Trigonal FeAlGaF9 from first principles

This crystal was modelled from FeAl2F9 (P321; itself made from AlF3 by substitution) by replacing 50% of the Al by Ga in an ordered pattern.

Structure relaxed by PBE in the program VASP. Also run on that structure: the hybrid HSE03 (VASP) and PBE+U (GPAW; U = 4.0 eV on Fe 3d).

Computing times, on virtual CPUs of a shared server
Method | k-points | One run
PBE (VASP) | 6×6×4 | not given
PBE+U (GPAW) | 6×6×4 | 2.1 min on 4 CPUs
HSE03 (VASP) | 3×3×2 | not given
One run is the wall time to compute the 12-atom cell from scratch, at fixed geometry with those k-points, plus any analysis of its bands, orbitals and charges, which differs between methods.

A machine-learned potential finds that this structure, once disturbed, distorts and gains at least 8 meV per atom. The spins were started parallel, and another order may lie lower. A review of the runs doubts the band gap from HSE03 (VASP), as the step to a band edge, which was taken from another method's bands, may not hold here.

The crystal is trigonal, P3m1 (No. 156), with a = 5.358 Å, c = 6.578 Å. Its sites are F 3d (0.0089, 0.5044, 0.506), 3d (0.1726, 0.3452, 0.824), 3d (0.3357, 0.1679, 0.170); Ga 1c (2/3, 1/3, 0.343); Al 1b (1/3, 2/3, 0.664); Fe 1a (0, 0, 0.994). Al has 6 F at 1.82 to 1.83 Å; Ga has 6 F at 1.91 to 1.92 Å; Fe has 6 F at 1.94 to 1.95 Å.

At 0 K, the machine-learned potential PET-OMat-S finds it unstable, with imaginary vibration in a supercell of 48 atoms (down to 92i cm⁻¹).

Method | Band gap (eV) | Formation energy (eV/atom) | Spin moment per atom (μB) | Volume per atom (Å³)
PBE | 1.79 | −2.741 | 0.42 | 13.63
HSE03 | 4.96 | n/a | 0.42 | n/a
PBE+U | 3.79 | n/a | 0.42 | n/a

In PBE the valence edge is mainly Fe d and F p; the conduction edge is mainly Fe d. In Quantum ESPRESSO, PBE gives a band gap of 2.12 eV. mBJ in the program VASP has no result, as it failed a test of convergence.